Relaxed structures: Fe4SbAs

In Fe4SbAs, a fraction x of the Sb atoms was replaced by P. Every composition used one cell of 12 atoms with 2 of these sites, and the atoms and the lattice relaxed.

Fe4SbAs (Imma), spin-polarized, relaxed in PBEsol (our DFT code):
{"group": "Imma", "cell": {"a": 5.351, "b": 5.368, "c": 11.623}, "sites": [["As", "4e", 0, 0.25, 0.1377], ["Fe", "4e", 0, 0.25, 0.3594], ["Fe", "4e", 0, 0.25, 0.8728], ["Fe", "8f", 0.2482, 0, 0], ["Sb", "4e", 0, 0.25, 0.6526]]}

Fe4SbAs (Imma), spin-polarized, relaxed in SCAN+rVV10 (VASP) (doubtful):
{"group": "Imma", "cell": {"a": 5.509, "b": 5.515, "c": 11.726}, "sites": [["As", "4e", 0, 0.25, 0.6373], ["Fe", "4e", 0, 0.25, 0.3777], ["Fe", "4e", 0, 0.25, 0.8669], ["Fe", "8f", 0.2486, 0, 0.5], ["Sb", "4e", 0, 0.25, 0.1529]]}

Fe8SbAs2P (Imm2), spin-polarized, relaxed in r2SCAN (our DFT code) (doubtful):
{"group": "Imm2", "cell": {"a": 5.459, "b": 5.468, "c": 11.548}, "sites": [["As", "2a", 0, 0, 0.1057], ["As", "2b", 0, 0.5, 0.8874], ["Fe", "2a", 0, 0, 0.3906], ["Fe", "2a", 0, 0, 0.8821], ["Fe", "2b", 0, 0.5, 0.1104], ["Fe", "2b", 0, 0.5, 0.6208], ["Fe", "8e", 0.248, 0.2506, 0.7464], ["P", "2a", 0, 0, 0.6184], ["Sb", "2b", 0, 0.5, 0.399]]}

Fe8SbAs2P (Imm2), spin-polarized, relaxed in SCAN+rVV10 (VASP) (doubtful):
{"group": "Imm2", "cell": {"a": 5.411, "b": 5.425, "c": 11.443}, "sites": [["As", "2a", 0, 0, 0.1055], ["As", "2b", 0, 0.5, 0.8869], ["Fe", "2a", 0, 0, 0.3919], ["Fe", "2a", 0, 0, 0.8819], ["Fe", "2b", 0, 0.5, 0.1088], ["Fe", "2b", 0, 0.5, 0.6216], ["Fe", "8e", 0.2492, 0.2502, 0.7461], ["P", "2a", 0, 0, 0.6185], ["Sb", "2b", 0, 0.5, 0.4004]]}

Fe4AsP (Imma), spin-polarized, not the ground state, relaxed in PBEsol (our DFT code):
{"group": "Imma", "cell": {"a": 4.886, "b": 4.921, "c": 11.446}, "sites": [["As", "4e", 0, 0.25, 0.615], ["Fe", "4e", 0, 0.25, 0.4167], ["Fe", "4e", 0, 0.25, 0.9321], ["Fe", "8g", 0.25, 0.0041, 0.25], ["P", "4e", 0, 0.25, 0.1228]]}

Fe4AsP (Imma), spin-polarized, not the ground state, relaxed in r2SCAN (our DFT code) (doubtful):
{"group": "Imma", "cell": {"a": 5.15, "b": 5.161, "c": 11.768}, "sites": [["As", "4e", 0, 0.25, 0.1079], ["Fe", "4e", 0, 0.25, 0.4114], ["Fe", "4e", 0, 0.25, 0.9014], ["Fe", "8g", 0.25, 0.0022, 0.75], ["P", "4e", 0, 0.25, 0.6148]]}
